Relaxed structures: CaLaNi4In2

One point defect at a time was put into CaLaNi4In2: Ni-on-Ca antisite; La-on-In antisite (site 1 of 2). The perfect cell has 32 atoms. Its lattice was held, and the atoms relaxed.

A neutral Ni-on-Ca antisite in CaLaNi4In2 (Pmm2), 32-atom cell, relaxed in r2SCAN:
32
Lattice="0 5.1895 7.0915 0 -5.1895 7.0915 8.1119 5.1895 0" pbc="T T T"
In 2.012 0 2.532
In 6.189 5.189 2.486
La 4.045 2.594 3.144
Ni 0.03 0 4.286
Ni 4.182 5.189 4.29
Ni 3.987 0 4.369
Ni 1.999 -1.312 5.085
Ni 6.056 1.238 5.104
Ni 1.999 1.311 5.085
Ni 2.14 3.936 5.066
Ni 6.157 3.883 5.052
Ni 6.157 6.496 5.052
Ni 4.082 2.591 5.799
Ni 0.036 -2.934 5.857
Ni 0.036 2.933 5.857
Ni 7.217 0 6.94
Ca 0.035 0 7.027
Ca 3.998 0 7.095
Ca 4.228 5.189 7.069
In 2.021 -2.744 7.449
In 6.142 2.488 7.443
In 2.021 2.744 7.449
In 6.142 7.89 7.443
In 1.992 0 9.797
In 6.152 5.189 9.847
La 4.045 2.595 10.235
La 0.011 -2.606 10.299
La 0.011 2.605 10.299
Ni 0.055 0 11.804
Ni 2.14 1.253 12.158
Ni 6.056 3.951 12.195
Ni 4.082 2.598 12.891

A neutral Ni-on-Ca antisite in CaLaNi4In2 (Pmm2), 32-atom cell, relaxed in PBEsol:
32
Lattice="0 5.13 7.0307 0 -5.13 7.0307 8.0451 5.13 0" pbc="T T T"
In 1.98 0 2.482
In 6.139 5.13 2.455
La 4.009 2.562 3.115
Ni 0.029 0 4.258
Ni 3.955 0 4.326
Ni 4.144 5.13 4.256
Ni 1.981 -1.301 5.04
Ni 1.981 1.301 5.04
Ni 6.108 3.831 5.008
Ni 2.12 3.884 5.018
Ni 6.108 6.429 5.008
Ni 6.007 1.23 5.06
Ni 0.032 -2.877 5.804
Ni 4.049 2.56 5.753
Ni 0.032 2.877 5.804
Ni 7.204 0 6.894
Ca 0.036 0 6.97
Ca 3.968 0 7.036
Ca 4.191 5.13 7.008
In 1.998 -2.718 7.411
In 6.092 2.463 7.41
In 1.998 2.717 7.411
In 6.092 7.796 7.41
In 1.977 0 9.686
In 6.1 5.13 9.734
La 4.009 2.567 10.146
La 0.01 -2.574 10.207
La 0.01 2.573 10.207
Ni 0.054 0 11.675
Ni 2.12 1.245 12.049
Ni 6.007 3.9 12.091
Ni 4.049 2.569 12.784

A neutral La-on-In antisite (site 1 of 2) in CaLaNi4In2 (Pmm2), 32-atom cell, relaxed in r2SCAN:
{"group": "Fmm2", "cell": {"a": 10.379, "b": 16.224, "c": 14.183}, "sites": [["Ca", "8c", 0, 0.1244, 0.635], ["Ca", "8c", 0, 0.1294, 0.1136], ["In", "4a", 0, 0, 0.8114], ["In", "8b", 0.25, 0.25, 0.1478], ["In", "8c", 0, 0.2393, 0.3109], ["In", "8d", 0.24, 0, 0.1515], ["La", "4a", 0, 0, 0.3243], ["La", "16e", 0.2403, 0.1288, 0.8476], ["Ni", "8c", 0, 0.1265, 0.9232], ["Ni", "8c", 0, 0.1269, 0.4478], ["Ni", "8d", 0.1233, 0, 0.4906], ["Ni", "8d", 0.1242, 0, 0.9817], ["Ni", "16e", 0.1241, 0.2481, 0.9816], ["Ni", "16e", 0.2386, 0.1247, 0.5326]]}

A neutral La-on-In antisite (site 1 of 2) in CaLaNi4In2 (Pmm2), 32-atom cell, relaxed in PBEsol:
{"group": "Fmm2", "cell": {"a": 10.26, "b": 16.09, "c": 14.061}, "sites": [["Ca", "8c", 0, 0.125, 0.634], ["Ca", "8c", 0, 0.1289, 0.1147], ["In", "4a", 0, 0, 0.8095], ["In", "8b", 0.25, 0.25, 0.1503], ["In", "8c", 0, 0.2407, 0.3096], ["In", "8d", 0.242, 0, 0.1531], ["La", "4a", 0, 0, 0.3219], ["La", "16e", 0.2417, 0.1283, 0.8475], ["Ni", "8c", 0, 0.1259, 0.9244], ["Ni", "8c", 0, 0.127, 0.4461], ["Ni", "8d", 0.1234, 0, 0.4897], ["Ni", "8d", 0.1247, 0, 0.9817], ["Ni", "16e", 0.1246, 0.2478, 0.9817], ["Ni", "16e", 0.2399, 0.1248, 0.5329]]}
